Relaxed structures: FeCoPt

Films of FeCoPt with (100) faces were cut to different thicknesses. Each has the bulk's composition, and bare surfaces. The in-plane lattice was held at the bulk's, and all atoms relaxed.

The (100) surface of FeCoPt (I4mm), 4.0 Å film, spin-polarized, relaxed in PBEsol:
9
Lattice="10.3919 0 0 0 2.6806 0 0 0 15.6663" pbc="T T F"
Pt 8.551 1.34 6.258
Co 1.315 1.34 6.736
Fe 5.357 1.34 6.716
Pt 3.329 0 7.833
Co 7.036 0 7.833
Fe 10.03 0 7.833
Co 1.315 1.34 8.93
Fe 5.357 1.34 8.951
Pt 8.551 1.34 9.408

The (100) surface of FeCoPt (I4mm), 5.3 Å film, spin-polarized, relaxed in PBEsol:
12
Lattice="10.3919 0 0 0 2.6806 0 0 0 16.9994" pbc="T T F"
Pt 8.485 1.34 6.523
Co 1.144 1.34 6.736
Fe 5.6 1.34 6.72
Pt 3.364 0 7.156
Fe 10.049 0 8.021
Co 6.984 0 8.065
Co 1.788 1.34 8.934
Fe 4.853 1.34 8.979
Pt 8.559 1.34 9.843
Fe 0.404 0 10.28
Co 6.34 0 10.263
Pt 3.289 0 10.476

The (100) surface of FeCoPt (I4mm), 6.7 Å film, spin-polarized, relaxed in PBEsol:
15
Lattice="10.3919 0 0 0 2.6806 0 0 0 18.3325" pbc="T T F"
Pt 8.51 1.34 6.532
Co 1.366 1.34 6.699
Fe 5.335 1.34 6.716
Pt 3.325 0 7.586
Fe 10.34 0 7.831
Co 6.742 0 7.89
Co 1.665 1.34 9.166
Fe 5.005 1.34 9.166
Pt 8.561 1.34 9.166
Co 6.742 0 10.442
Fe 10.34 0 10.502
Pt 3.325 0 10.747
Co 1.366 1.34 11.633
Fe 5.335 1.34 11.617
Pt 8.51 1.34 11.8
